Relaxed structures: Ag3In

Films of Ag3In with (100) faces were cut to different thicknesses. Each has the bulk's composition, and bare surfaces. The in-plane lattice was held at the bulk's, and all atoms relaxed.

Ag3In (I4/mmm), relaxed in PBEsol (our DFT code):
{"group": "I4/mmm", "cell": {"a": 4.139, "c": 8.276}, "sites": [["Ag", "2a", 0, 0, 0], ["Ag", "4d", 0, 0.5, 0.25], ["In", "2b", 0, 0, 0.5]]}

The (100) surface of Ag3In (I4/mmm), 4.2 Å film, relaxed in PBEsol (our DFT code):
8
Lattice="4.1442 0 0 0 8.2714 0 0 0 15.0827" pbc="T T F"
In 2.072 0 6.358
Ag 0 2.186 6.575
Ag 2.072 4.136 6.615
Ag 0 6.085 6.575
Ag 0 0 8.468
Ag 2.072 1.949 8.507
Ag 2.072 6.322 8.507
In 0 4.136 8.725

The (100) surface of Ag3In (I4/mmm), 4.2 Å film, relaxed in r2SCAN (VASP):
8
Lattice="4.2194 0 0 0 8.3188 0 0 0 15.0827" pbc="T T F"
In 2.11 0 6.322
Ag 0 2.232 6.575
Ag 2.11 4.159 6.634
Ag 0 6.086 6.575
Ag 0 0 8.448
Ag 2.11 1.927 8.508
Ag 2.11 6.392 8.508
In 0 4.159 8.76

The (100) surface of Ag3In (I4/mmm), 6.2 Å film, relaxed in PBEsol (our DFT code):
12
Lattice="4.1442 0 0 0 8.2714 0 0 0 17.1654" pbc="T T F"
In 2.072 0 6.36
Ag 0 2.063 6.583
Ag 2.072 4.136 6.635
Ag 0 6.208 6.583
Ag 0 0 8.583
Ag 2.072 1.968 8.583
In 0 4.136 8.583
Ag 2.072 6.303 8.583
Ag 2.072 4.136 10.531
Ag 0 2.063 10.582
Ag 0 6.208 10.582
In 2.072 0 10.805

The (100) surface of Ag3In (I4/mmm), 6.2 Å film, relaxed in r2SCAN (VASP):
12
Lattice="4.2194 0 0 0 8.3188 0 0 0 17.1654" pbc="T T F"
In 2.11 0 6.328
Ag 0 2.077 6.559
Ag 2.11 4.159 6.626
Ag 0 6.242 6.559
Ag 0 0 8.583
Ag 2.11 1.961 8.583
In 0 4.159 8.583
Ag 2.11 6.357 8.583
Ag 2.11 4.159 10.539
Ag 0 2.077 10.606
Ag 0 6.242 10.606
In 2.11 0 10.837

The (100) surface of Ag3In (I4/mmm), 8.3 Å film, relaxed in PBEsol (our DFT code):
16
Lattice="4.1442 0 0 0 8.2714 0 0 0 19.2481" pbc="T T F"
In 2.072 0 6.398
Ag 0 2.028 6.602
Ag 2.072 4.136 6.611
Ag 0 6.244 6.602
In 0 4.136 8.547
Ag 2.072 2.012 8.591
Ag 2.072 6.26 8.591
Ag 0 0 8.655
Ag 2.072 4.136 10.594
In 2.072 0 10.701
Ag 0 2.124 10.657
Ag 0 6.148 10.657
Ag 0 0 12.637
Ag 2.072 2.108 12.646
Ag 2.072 6.163 12.646
In 0 4.136 12.85

The (100) surface of Ag3In (I4/mmm), 8.3 Å film, relaxed in r2SCAN (VASP):
16
Lattice="4.2194 0 0 0 8.3188 0 0 0 19.2481" pbc="T T F"
In 2.11 0 6.33
Ag 0 2.026 6.572
Ag 2.11 4.159 6.591
Ag 0 6.293 6.572
In 0 4.159 8.528
Ag 2.11 2.01 8.571
Ag 2.11 6.309 8.571
Ag 0 0 8.661
Ag 2.11 4.159 10.587
In 2.11 0 10.72
Ag 0 2.15 10.677
Ag 0 6.169 10.677
Ag 0 0 12.657
Ag 2.11 2.134 12.677
Ag 2.11 6.185 12.677
In 0 4.159 12.918
